Crystal record: Cs3KI4 (Pm-3m)

Cs3KI4 was built from KI (Fm-3m) by replacing 75% of the K by Cs in an ordered pattern.

Method
VASP relaxed the cell in PBEsol, with PBE PAW potentials (K_sv, I, Cs_sv), a 450 eV cutoff, Gaussian smearing of 0.02 eV. That geometry also served for the hybrid HSE06@PBE (GPAW). A copy was also relaxed with the machine-learned potential PET-OMAD-S.

Computing times, on virtual CPUs of a shared server
Method | k-points | One run
PBEsol (VASP) | 4×4×4 | not given
HSE06@PBE (GPAW) | 2×2×2 | 45 s on 2 CPUs
PET-OMAD-S | n/a | under 1 s on 1 CPU
One run is the wall time to compute the 8-atom cell from scratch, at fixed geometry with those k-points, plus any analysis of its bands, orbitals and charges, which differs between methods.

Spin-orbit coupling is left out of the properties listed below, though the crystal holds I. The formation energy's elemental references include the I2 molecule.

Structure
The crystal is cubic (Pm-3m). Its primitive cell in POSCAR format:
Cs3KI4
1.0
0 0 7.5305
0 -7.5305 0
7.5305 0 0
Cs K I
3 1 4
Direct
0 0 0
0.5 0 0.5
0.5 0.5 0
0 0.5 0.5
0.5 0.5 0.5
0.5 0 0
0 0.5 0
0 0 0.5

Stability
At 0 K, PBEsol finds a vibration that is very soft or unstable, though PBE in the program GPAW finds no imaginary vibration at the zone centre. Its PBEsol energy of mixing from KI and CsI in the Fm-3m structure is +17 meV/atom.

Properties
Property | Method and value
Band gap (eV) | PBEsol gives 3.75, HSE06@PBE gives 4.77
Formation energy (eV/atom) | PBEsol gives −1.662, PET-OMAD-S gives −1.631
Volume per atom (Å³) | PBEsol gives 53.38, PET-OMAD-S gives 53.12
Bulk modulus (GPa) | PBEsol gives 10, PET-OMAD-S gives 9
Harmonic-mean electron mass (m_e) | PBEsol gives 0.350

In PBEsol the gap is direct in this ordered cell; the valence edge is mainly I p; the conduction edge is mainly I s and Cs s. PBE in the program GPAW disagrees on the volume per atom, giving 57.75 Å³.